Relaxed structures: AgCu2Al5

One point defect at a time was put into AgCu2Al5: Al vacancy (next to 8 Al and 5 Cu); Cu vacancy (next to 7 Al and 5 Cu); Cu vacancy (next to 2 Ag, 5 Al and 5 Cu). The perfect cell has 24 atoms. Its lattice was held, and the atoms relaxed.

AgCu2Al5 (Cm), relaxed in r2SCAN (VASP):
{"group": "Cm", "cell": {"a": 8.957, "b": 2.83, "c": 9.467, "beta": 101.01}, "sites": [["Ag", "2a", 0.0109, 0, 0.5068], ["Al", "2a", 0.001, 0.5, 0.2401], ["Al", "2a", 0.2416, 0.5, 0.1113], ["Al", "2a", 0.258, 0, 0.3804], ["Al", "2a", 0.2645, 0.5, 0.6557], ["Al", "2a", 0.4807, 0.5, 0.971], ["Cu", "2a", 0.0046, 0.5, 0.7554], ["Cu", "2a", 0.2386, 0, 0.8792]]}

AgCu2Al5 (Cm), relaxed in PBEsol (VASP):
{"group": "Cm", "cell": {"a": 8.927, "b": 2.825, "c": 9.544, "beta": 101.35}, "sites": [["Ag", "2a", 0.0113, 0, 0.508], ["Al", "2a", 0.0021, 0.5, 0.2416], ["Al", "2a", 0.2421, 0.5, 0.1105], ["Al", "2a", 0.2596, 0, 0.3827], ["Al", "2a", 0.2632, 0.5, 0.6568], ["Al", "2a", 0.4798, 0.5, 0.9679], ["Cu", "2a", 0.0043, 0.5, 0.7537], ["Cu", "2a", 0.2375, 0, 0.8789]]}

A neutral Al vacancy (next to 8 Al and 5 Cu) in AgCu2Al5 (Cm), 24-atom cell, relaxed in r2SCAN (VASP):
23
Lattice="-4.4784 -4.2448 0.0434 -4.4784 4.2448 0.0434 1.7172 0 -9.3097" pbc="T T T"
Al -2.636 -1.438 -8.992
Al -2.636 1.438 -8.992
Cu -0.686 0 -8.155
Cu -5.08 -1.429 -8.101
Cu -5.08 1.429 -8.101
Cu -3.194 -2.917 -7.077
Cu -3.194 2.917 -7.077
Cu -3.218 0 -6.985
Al -1.254 -1.423 -6.111
Al -5.715 0 -6.077
Al -1.254 1.423 -6.111
Ag 0.765 0 -4.756
Ag -3.709 -1.421 -4.683
Ag -3.709 1.421 -4.683
Al -6.13 -1.406 -3.488
Al -1.664 0 -3.504
Al -6.13 1.406 -3.488
Al -4.065 -2.831 -2.192
Al -4.065 2.831 -2.192
Al -4.104 0 -2.139
Al -1.937 -1.399 -0.955
Al -1.937 1.399 -0.955
Al -6.552 0 -0.911

A neutral Al vacancy (next to 8 Al and 5 Cu) in AgCu2Al5 (Cm), 24-atom cell, relaxed in PBEsol (VASP):
23
Lattice="-4.4631 -4.2379 0.0618 -4.4631 4.2379 0.0618 1.7488 0 -9.3824" pbc="T T T"
Al -2.586 -1.45 -9.019
Al -2.586 1.45 -9.019
Cu -0.636 0 -8.205
Cu -5.021 -1.428 -8.129
Cu -5.021 1.428 -8.129
Cu -3.149 -2.916 -7.095
Cu -3.149 2.916 -7.095
Cu -3.174 0 -7.013
Al -1.21 -1.418 -6.156
Al -1.21 1.418 -6.156
Al -5.655 0 -6.106
Ag 0.781 0 -4.802
Ag -3.679 -1.419 -4.718
Ag -3.679 1.419 -4.718
Al -1.663 0 -3.552
Al -6.105 -1.404 -3.508
Al -6.105 1.404 -3.508
Al -4.052 -2.825 -2.211
Al -4.052 2.825 -2.211
Al -4.101 0 -2.132
Al -1.925 -1.39 -0.943
Al -6.556 0 -0.86
Al -1.925 1.39 -0.943

A neutral Cu vacancy (next to 7 Al and 5 Cu) in AgCu2Al5 (Cm), 24-atom cell, relaxed in r2SCAN (VASP):
23
Lattice="-4.4784 -4.2448 0.0434 -4.4784 4.2448 0.0434 1.7172 0 -9.3097" pbc="T T T"
Al -2.618 -1.393 -8.95
Al -7.136 0 -8.964
Al -2.618 1.393 -8.95
Cu -5.114 -1.371 -8.126
Cu -5.114 1.371 -8.126
Cu -3.221 -2.815 -7.011
Cu -3.25 0 -6.956
Cu -3.221 2.815 -7.011
Al -1.234 -1.378 -6.172
Al -1.234 1.378 -6.172
Al -5.733 0 -6.032
Ag 0.766 0 -4.812
Ag -3.718 -1.418 -4.646
Ag -3.718 1.418 -4.646
Al -6.144 -1.424 -3.464
Al -1.654 0 -3.529
Al -6.144 1.424 -3.464
Al -4.084 -2.835 -2.224
Al -4.084 2.835 -2.224
Al -4.048 0 -2.108
Al -6.469 0 -0.994
Al -1.949 -1.413 -0.947
Al -1.949 1.413 -0.947

A neutral Cu vacancy (next to 7 Al and 5 Cu) in AgCu2Al5 (Cm), 24-atom cell, relaxed in PBEsol (VASP):
23
Lattice="-4.4631 -4.2379 0.0618 -4.4631 4.2379 0.0618 1.7488 0 -9.3824" pbc="T T T"
Al -2.558 -1.382 -8.971
Al -7.088 0 -8.958
Al -2.558 1.382 -8.971
Cu -5.05 -1.362 -8.165
Cu -5.05 1.362 -8.165
Cu -3.179 -2.797 -7.027
Cu -3.216 0 -6.968
Cu -3.179 2.797 -7.027
Al -1.184 -1.375 -6.228
Al -1.184 1.375 -6.228
Al -5.681 0 -6.061
Ag 0.787 0 -4.864
Ag -3.695 -1.416 -4.674
Ag -3.695 1.416 -4.674
Al -1.645 0 -3.576
Al -6.122 -1.418 -3.485
Al -6.122 1.418 -3.485
Al -4.07 -2.829 -2.239
Al -4.07 2.829 -2.239
Al -4.034 0 -2.114
Al -6.455 0 -0.97
Al -1.941 -1.41 -0.935
Al -1.941 1.41 -0.935

A neutral Cu vacancy (next to 2 Ag, 5 Al and 5 Cu) in AgCu2Al5 (Cm), 24-atom cell, relaxed in r2SCAN (VASP):
23
Lattice="-4.4784 -4.2448 0.0434 -4.4784 4.2448 0.0434 1.7172 0 -9.3097" pbc="T T T"
Al -7.113 0 -8.983
Al -2.663 -1.373 -8.899
Al -2.663 1.373 -8.899
Cu -0.619 0 -8.186
Cu -5.13 -1.442 -8.106
Cu -5.13 1.442 -8.106
Cu -3.22 -2.888 -6.994
Cu -3.22 2.888 -6.994
Al -1.252 -1.402 -6.11
Al -1.252 1.402 -6.11
Al -5.711 0 -6.021
Ag -3.697 -1.412 -4.761
Ag -3.697 1.412 -4.761
Ag 0.809 0 -4.671
Al -1.66 0 -3.585
Al -6.123 -1.424 -3.469
Al -6.123 1.424 -3.469
Al -4.076 -2.82 -2.171
Al -4.068 0 -2.228
Al -4.076 2.82 -2.171
Al -1.989 -1.413 -1.027
Al -1.989 1.413 -1.027
Al -6.412 0 -0.924

A neutral Cu vacancy (next to 2 Ag, 5 Al and 5 Cu) in AgCu2Al5 (Cm), 24-atom cell, relaxed in PBEsol (VASP):
23
Lattice="-4.4631 -4.2379 0.0618 -4.4631 4.2379 0.0618 1.7488 0 -9.3824" pbc="T T T"
Al -7.045 0 -8.995
Al -2.616 -1.369 -8.908
Al -2.616 1.369 -8.908
Cu -0.568 0 -8.245
Cu -5.067 -1.438 -8.134
Cu -5.067 1.438 -8.134
Cu -3.183 -2.891 -7.012
Cu -3.183 2.891 -7.012
Al -1.224 -1.394 -6.16
Al -1.224 1.394 -6.16
Al -5.639 0 -6.055
Ag -3.667 -1.41 -4.796
Ag -3.667 1.41 -4.796
Ag 0.821 0 -4.719
Al -1.65 0 -3.626
Al -6.098 -1.424 -3.493
Al -6.098 1.424 -3.493
Al -4.06 -2.82 -2.181
Al -4.05 0 -2.249
Al -4.06 2.82 -2.181
Al -1.986 -1.416 -1.016
Al -1.986 1.416 -1.016
Al -6.385 0 -0.893
